Crystal record: Co6PdPt3Ni6 (Fmm2)

Co6PdPt3Ni6 was modelled from Co3Pt2Ni3 (Pmmm; itself made from Ni3Fe by substitution) by replacing 25% of the Pt by Pd in an ordered pattern.

Method
Structure relaxed by r2SCAN in the program VASP. Relaxed separately: PBEsol (VASP) and the machine-learned potential PET-OMat-S.

Computing times, on virtual CPUs of a shared Intel Xeon server
Method | k-points | One run
r2SCAN (VASP) | 6×6×6 | 12 min on 16 CPUs
PBEsol (VASP) | 6×6×6 | 3.9 min on 16 CPUs
PET-OMat-S | n/a | under 1 s on 1 CPU
One run is the wall time to compute the 16-atom cell from scratch, at fixed geometry with those k-points, plus any analysis of its bands, orbitals and charges, which differs between methods.

r2SCAN tends to overstate a metal's moments. The spins were started parallel, and another order may lie lower. The k-mesh alone can make changes of about 3% in the density of states, so its trend here is hardly resolved.

Structure
{"space_group": "Fmm2 (No. 42)", "abc_angstrom": [7.113, 7.426, 14.555], "angles": [90, 90, 90], "sites": [["Co", "8b", 0.25, 0.25, 0.3774], ["Co", "8c", 0, 0.2497, 0], ["Co", "8b", 0.25, 0.25, 0.1226], ["Ni", "8d", 0.25, 0, 0.4996], ["Ni", "8c", 0, 0.2507, 0.2502], ["Ni", "8d", 0.2499, 0, 0.2502], ["Pd", "4a", 0, 0, 0.3746], ["Pt", "4a", 0, 0, 0.8746], ["Pt", "4a", 0, 0, 0.1259], ["Pt", "4a", 0, 0, 0.6247]]}

Properties
Property | r2SCAN | PBEsol | PET-OMat-S
Formation energy (eV/atom) | −0.079 | −0.030 | −0.042
Spin moment per atom (μB) | 1.13 | 1.04 | n/a
Volume per atom (Å³) | 12.01 | 11.67 | 12.14
Bulk modulus (GPa) | n/a | n/a | 177

It has no band gap in r2SCAN, and the states at the Fermi level are mainly Co d and Ni d.

Stability
At 0 K, PET-OMat-S finds no imaginary vibration in a supercell of 64 atoms.